Crystal record: In2Al3As4P (R3m)

This crystal was built from In2Al3As4Sb (R3m; itself made from AlAs by substitution) by replacing Sb by P.

r2SCAN: meta-GGA DFT (our DFT code), gave the structure
HSE06: hybrid DFT (VASP), at the r2SCAN geometry

Computing times, on virtual CPUs of a shared AMD EPYC server
Method | k-points | One run
r2SCAN (our DFT code) | 6×6×6 | 51 s on 1 CPU
TPSS (VASP) | 6×6×6 | not given
TASK (VASP) | 6×6×6 | not given
HSE06 (VASP) | 4×4×4 | not given
One run is the wall time to compute the 10-atom cell from scratch, at fixed geometry with those k-points, plus any analysis of its bands, orbitals and charges, which differs between methods. Semilocal runs correct the energies, forces and stresses of HSE06 (VASP) for a coarse k-mesh, and a single run's time leaves them out.

The formation energy's elemental references include orthorhombic P. For the thermal conductivity, force constants were fitted to randomly displaced supercells, with k-meshes of their own, for the phonons' Boltzmann equation with three-phonon, four-phonon and isotope scattering. The crystal is perfect, ordered and at its 0 K volume, and conduction and scattering by electrons are left out. With r2SCAN or PBEsol, half of about 90 measured crystals came within a fifth and nine in ten within a factor of 2, not counting the softest and most anharmonic, for which no value is given. A random alloy can conduct several times less than an ordered one, and tens of times less if its masses differ widely. A learned potential lacks long-range dipole forces, and is typically 10 to 25% from DFT. The HSE06 k-mesh is coarse, which can put its gap about 0.05 eV off.

The crystal is trigonal (R3m). Its primitive cell in extended XYZ format, in Å:
10
Lattice="2.0508 3.5521 0 -2.0508 3.5521 0 0 -2.3681 16.809" pbc="T T T"
Al 0 4.736 16.762
Al 0 2.368 13.52
Al 0 4.736 6.654
As 0 2.368 15.983
As 0 0 12.748
As 0 4.736 9.096
As 0 0 2.394
In 0 0 10.111
In 0 2.368 3.41
P 0 2.368 5.973

Band gap (eV): r2SCAN gives 1.34, HSE06 gives 1.62
Formation energy (eV/atom): r2SCAN gives −0.510
Volume per atom (Å³): r2SCAN gives 24.49
Mean lattice thermal conductivity at 300 K (W/(m K)): r2SCAN gives 22.2

In r2SCAN the gap is direct; the valence edge is mainly As p; the conduction edge is mainly Al s, As s and In s. OptB88-vdW in the program VASP disagrees on the band gap, giving 0.74 eV. PBEsol in our DFT code disagrees on the formation energy, giving −0.323 eV/atom.

At 0 K, r2SCAN finds no imaginary vibration at the zone centre.